Relaxed structures: Ni9AuSn2

In Ni9AuSn2, every Ni atom was replaced by Co or Pd. Each began in the structure of Ni9AuSn2, and the atoms and the lattice relaxed within its symmetry.

Ni9AuSn2 (P-3m1), unstable to distortion according to a learned potential, relaxed in SG4 (VASP):
{"group": "P-3m1", "cell": {"a": 4.118, "c": 10.105}, "sites": [["Au", "1a", 0, 0, 0], ["Ni", "1b", 0, 0, 0.5], ["Ni", "2c", 0, 0, 0.2505], ["Ni", "2d", "1/3", "2/3", 0.085], ["Ni", "2d", "1/3", "2/3", 0.5835], ["Ni", "2d", "1/3", "2/3", 0.839], ["Sn", "2d", "1/3", "2/3", 0.3327]]}

Pd9AuSn2 (P-3m1), unstable to distortion according to a learned potential, relaxed in SG4 (VASP):
{"group": "P-3m1", "cell": {"a": 4.447, "c": 10.897}, "sites": [["Au", "1a", 0, 0, 0], ["Pd", "1b", 0, 0, 0.5], ["Pd", "2c", 0, 0, 0.2518], ["Pd", "2d", "1/3", "2/3", 0.087], ["Pd", "2d", "1/3", "2/3", 0.584], ["Pd", "2d", "1/3", "2/3", 0.8386], ["Sn", "2d", "1/3", "2/3", 0.3313]]}

Pd9AuSn2 (P-3m1), held on the lattice of Ni9AuSn2, relaxed in PBEsol (our DFT code):
{"group": "P-3m1", "cell": {"a": 4.116, "c": 10.101}, "sites": [["Au", "1a", 0, 0, 0], ["Pd", "1b", 0, 0, 0.5], ["Pd", "2c", 0, 0, 0.2517], ["Pd", "2d", "1/3", "2/3", 0.086], ["Pd", "2d", "1/3", "2/3", 0.5837], ["Pd", "2d", "1/3", "2/3", 0.8369], ["Sn", "2d", "1/3", "2/3", 0.332]]}
